Relaxed structures: InGaPAs

Biaxial strain was applied to InGaPAs in the (0001) plane. Positive strain is tensile. Indices refer to the conventional cell of the ordered crystal (R3m). The atoms and the rest of the lattice relaxed, so that the only stress is the imposed one.

InGaPAs (R3m), -2.4% biaxial strain in the (0001) plane, relaxed in LDA (VASP):
{"group": "R3m", "cell": {"a": 3.938, "c": 20.234}, "sites": [["As", "3a", 0, 0, 0.8823], ["Ga", "3a", 0, 0, 0.0016], ["In", "3a", 0, 0, 0.4952], ["P", "3a", 0, 0, 0.3708]]}

InGaPAs (R3m), -1.2% biaxial strain in the (0001) plane, relaxed in LDA (VASP):
{"group": "R3m", "cell": {"a": 3.986, "c": 20.097}, "sites": [["As", "3a", 0, 0, 0.8817], ["Ga", "3a", 0, 0, 0.0019], ["In", "3a", 0, 0, 0.4959], ["P", "3a", 0, 0, 0.3705]]}

InGaPAs (R3m), +1.2% biaxial strain in the (0001) plane, relaxed in LDA (VASP):
{"group": "R3m", "cell": {"a": 4.083, "c": 19.835}, "sites": [["As", "3a", 0, 0, 0.1196], ["Ga", "3a", 0, 0, 0.9975], ["In", "3a", 0, 0, 0.5027], ["P", "3a", 0, 0, 0.6301]]}

InGaPAs (R3m), +2.4% biaxial strain in the (0001) plane, relaxed in LDA (VASP):
{"group": "R3m", "cell": {"a": 4.131, "c": 19.706}, "sites": [["As", "3a", 0, 0, 0.1203], ["Ga", "3a", 0, 0, 0.9973], ["In", "3a", 0, 0, 0.5021], ["P", "3a", 0, 0, 0.6304]]}

InGaPAs (R3m), +2.4% biaxial strain in the (0001) plane, other dimensions held, relaxed in LDA (VASP):
{"group": "R3m", "cell": {"a": 4.131, "c": 19.959}, "sites": [["As", "3a", 0, 0, 0.12], ["Ga", "3a", 0, 0, 0.9977], ["In", "3a", 0, 0, 0.5024], ["P", "3a", 0, 0, 0.63]]}
